Relaxed structures: Ca6Pd2Ge

Films of Ca6Pd2Ge with (10-10) faces were cut to different thicknesses. Each has the bulk's composition, and bare surfaces. Indices refer to the conventional cell of the ordered crystal (P-62m). The in-plane lattice was held at the bulk's, and all atoms relaxed.

Ca6Pd2Ge (P-62m), relaxed in PBEsol:
{"group": "P-62m", "cell": {"a": 7.755, "c": 4.614}, "sites": [["Ca", "3f", 0, 0.7408, 0], ["Ca", "3g", 0, 0.4113, 0.5], ["Ge", "1b", 0, 0, 0.5], ["Pd", "2c", "1/3", "2/3", 0]]}

The (10-10) surface of Ca6Pd2Ge (P-62m), 6.7 Å film, relaxed in r2SCAN:
9
Lattice="7.8317 0 0 0 4.6742 0 0 0 18.5282" pbc="T T F"
Ca 1.468 2.337 6.48
Ca 5.219 0 7.316
Pd 0.156 0 7.702
Ca 2.402 0 9.264
Ge 4.178 2.337 9.264
Ca 7.146 2.337 9.264
Pd 0.156 0 10.826
Ca 5.219 0 11.212
Ca 1.468 2.337 12.048

The (10-10) surface of Ca6Pd2Ge (P-62m), 6.7 Å film, relaxed in PBEsol:
9
Lattice="7.7551 0 0 0 4.6141 0 0 0 18.5282" pbc="T T F"
Ca 1.456 2.307 6.487
Ca 5.153 0 7.33
Pd 0.153 0 7.669
Ca 2.36 0 9.264
Ge 4.154 2.307 9.264
Ca 7.106 2.307 9.264
Pd 0.153 0 10.859
Ca 5.153 0 11.198
Ca 1.456 2.307 12.041

The (10-10) surface of Ca6Pd2Ge (P-62m), 13.4 Å film, relaxed in r2SCAN:
18
Lattice="7.8317 0 0 0 4.6742 0 0 0 25.2444" pbc="T T F"
Ca 1.482 2.337 6.442
Ca 5.042 0 7.238
Pd 0.006 0 7.528
Ge 4.023 2.337 9.106
Ca 2.066 0 9.28
Ca 7.176 2.337 9.418
Ca 5.056 0 10.908
Pd 0.105 0 11.601
Ca 2.457 2.337 12.02
Ca 6.373 2.337 13.224
Pd 4.02 0 13.643
Ca 1.14 0 14.337
Ca 3.261 2.337 15.826
Ca 5.982 0 15.965
Ge 0.107 2.337 16.138
Pd 3.921 0 17.716
Ca 1.126 0 18.006
Ca 5.397 2.337 18.802

The (10-10) surface of Ca6Pd2Ge (P-62m), 13.4 Å film, relaxed in PBEsol:
18
Lattice="7.7551 0 0 0 4.6141 0 0 0 25.2444" pbc="T T F"
Ca 1.487 2.307 6.553
Ca 4.996 0 7.26
Pd 0.004 0 7.587
Ge 3.975 2.307 9.079
Ca 2.042 0 9.344
Ca 7.12 2.307 9.455
Ca 5.005 0 10.895
Pd 0.094 0 11.628
Ca 2.42 2.307 12.052
Ca 6.297 2.307 13.192
Pd 3.971 0 13.616
Ca 1.128 0 14.349
Ca 3.242 2.307 15.789
Ca 5.92 0 15.9
Ge 0.098 2.307 16.165
Pd 3.882 0 17.657
Ca 1.118 0 17.984
Ca 5.365 2.307 18.692

The (10-10) surface of Ca6Pd2Ge (P-62m), 20.1 Å film, relaxed in r2SCAN:
27
Lattice="7.8317 0 0 0 4.6742 0 0 0 31.9607" pbc="T T F"
Ca 1.46 2.337 6.433
Ca 5.045 0 7.207
Pd 7.826 0 7.527
Ge 4.01 2.337 9.061
Ca 2.074 0 9.248
Ca 7.177 2.337 9.425
Ca 5.033 0 10.867
Pd 0.075 0 11.504
Ca 2.451 2.337 12.009
Ca 6.245 2.337 13.222
Pd 3.952 0 13.661
Ca 1.045 0 14.216
Ca 5.795 0 15.98
Ge 0.017 2.337 15.98
Ca 3.215 2.337 15.98
Ca 1.045 0 17.745
Pd 3.952 0 18.3
Ca 6.245 2.337 18.738
Ca 2.451 2.337 19.951
Pd 0.075 0 20.457
Ca 5.033 0 21.094
Ca 7.177 2.337 22.536
Ca 2.074 0 22.713
Ge 4.01 2.337 22.9
Pd 7.826 0 24.434
Ca 5.045 0 24.754
Ca 1.46 2.337 25.528

The (10-10) surface of Ca6Pd2Ge (P-62m), 20.1 Å film, relaxed in PBEsol:
27
Lattice="7.7551 0 0 0 4.6141 0 0 0 31.9607" pbc="T T F"
Ca 1.459 2.307 6.571
Ca 4.992 0 7.265
Pd 7.743 0 7.618
Ge 3.96 2.307 9.074
Ca 2.048 0 9.341
Ca 7.118 2.307 9.494
Ca 4.979 0 10.895
Pd 0.063 0 11.552
Ca 2.417 2.307 12.069
Ca 6.18 2.307 13.23
Pd 3.921 0 13.674
Ca 1.04 0 14.241
Ca 5.749 0 15.98
Ge 0.022 2.307 15.98
Ca 3.208 2.307 15.98
Ca 1.04 0 17.72
Pd 3.921 0 18.287
Ca 6.18 2.307 18.731
Ca 2.417 2.307 19.891
Pd 0.063 0 20.409
Ca 4.979 0 21.066
Ca 7.118 2.307 22.467
Ca 2.048 0 22.62
Ge 3.96 2.307 22.886
Pd 7.743 0 24.343
Ca 4.992 0 24.696
Ca 1.459 2.307 25.389
